Relaxed structures: Ti9TaPd17

A second Ta atom was put on Pd sites at different distances from the first, in Ta-doped TiPd2. All runs used one cell of 27 atoms, in which the atoms and the lattice relaxed.

Ti9TaPd17 (I4mm), relaxed in r2SCAN:
{"group": "I4mm", "cell": {"a": 9.679, "c": 8.876}, "sites": [["Pd", "2a", 0, 0, 0.3331], ["Pd", "8c", 0.1529, 0.1529, 0.8115], ["Pd", "8c", 0.1767, 0.1767, 0.5021], ["Pd", "8d", 0, 0.3144, 0.0178], ["Pd", "8d", 0, 0.3477, 0.3315], ["Ta", "2a", 0, 0, 0.9985], ["Ti", "2a", 0, 0, 0.6285], ["Ti", "8c", 0.1684, 0.1684, 0.1904], ["Ti", "8d", 0, 0.336, 0.6567]]}

Ti9TaPd17 (I4mm), relaxed in PBEsol:
{"group": "I4mm", "cell": {"a": 9.619, "c": 8.802}, "sites": [["Pd", "2a", 0, 0, 0.3336], ["Pd", "8c", 0.1521, 0.1521, 0.811], ["Pd", "8c", 0.1776, 0.1776, 0.5011], ["Pd", "8d", 0, 0.3132, 0.0175], ["Pd", "8d", 0, 0.3484, 0.3324], ["Ta", "2a", 0, 0, 0.0011], ["Ti", "2a", 0, 0, 0.6275], ["Ti", "8c", 0.1692, 0.1692, 0.1916], ["Ti", "8d", 0, 0.3363, 0.6558]]}

Ti9Ta2Pd16 (Cm), close pair, relaxed in r2SCAN:
{"group": "Cm", "cell": {"a": 8.911, "b": 13.744, "c": 8.13, "beta": 122.62}, "sites": [["Pd", "2a", 0.1606, 0.5, 0.6839], ["Pd", "2a", 0.1756, 0.5, 0.3408], ["Pd", "2a", 0.3242, 0, 0.9923], ["Pd", "2a", 0.3395, 0, 0.6493], ["Pd", "4b", 0.0055, 0.325, 0.3432], ["Pd", "4b", 0.1461, 0.1657, 0.6422], ["Pd", "4b", 0.1831, 0.1541, 0.3181], ["Pd", "4b", 0.3171, 0.3458, 0.0155], ["Pd", "4b", 0.3537, 0.3342, 0.6911], ["Pd", "4b", 0.4945, 0.1749, 0.9899], ["Ta", "2a", 0.006, 0, 0.3343], ["Ta", "2a", 0.494, 0.5, 0.9993], ["Ti", "2a", 0.1332, 0.5, 0.0014], ["Ti", "2a", 0.3669, 0, 0.3318], ["Ti", "2a", 0.4999, 0.5, 0.6667], ["Ti", "4b", 0.0002, 0.3309, 0.6667], ["Ti", "4b", 0.1852, 0.1689, 0.9976], ["Ti", "4b", 0.3147, 0.331, 0.3357]]}

Ti9Ta2Pd16 (Fmm2), far pair, relaxed in r2SCAN:
{"group": "Fmm2", "cell": {"a": 13.55, "b": 13.614, "c": 9.108}, "sites": [["Pd", "4a", 0, 0, 0.3721], ["Pd", "4a", 0, 0, 0.6695], ["Pd", "8c", 0, 0.188, 0.8315], ["Pd", "8d", 0.1502, 0, 0.1472], ["Pd", "8d", 0.1837, 0, 0.8334], ["Pd", "16e", 0.1552, 0.1567, 0.35], ["Pd", "16e", 0.1729, 0.1729, 0.6596], ["Ta", "8c", 0, 0.14, 0.164], ["Ti", "4a", 0, 0, 0.942], ["Ti", "8c", 0, 0.1729, 0.5288], ["Ti", "8d", 0.1698, 0, 0.5238], ["Ti", "16e", 0.166, 0.1692, 0.9802]]}

Ti9Ta2Pd16 (Fmm2), far pair, relaxed in PBEsol:
{"group": "Fmm2", "cell": {"a": 13.472, "b": 13.528, "c": 9.025}, "sites": [["Pd", "4a", 0, 0, 0.2952], ["Pd", "4a", 0, 0, 0.9968], ["Pd", "8c", 0, 0.1883, 0.8352], ["Pd", "8d", 0.1496, 0, 0.5203], ["Pd", "8d", 0.1846, 0, 0.8343], ["Pd", "16e", 0.155, 0.1557, 0.3167], ["Pd", "16e", 0.1728, 0.1737, 0.0055], ["Ta", "8c", 0, 0.1405, 0.5038], ["Ti", "4a", 0, 0, 0.7247], ["Ti", "8c", 0, 0.172, 0.1377], ["Ti", "8d", 0.17, 0, 0.1416], ["Ti", "16e", 0.1666, 0.1693, 0.6872]]}
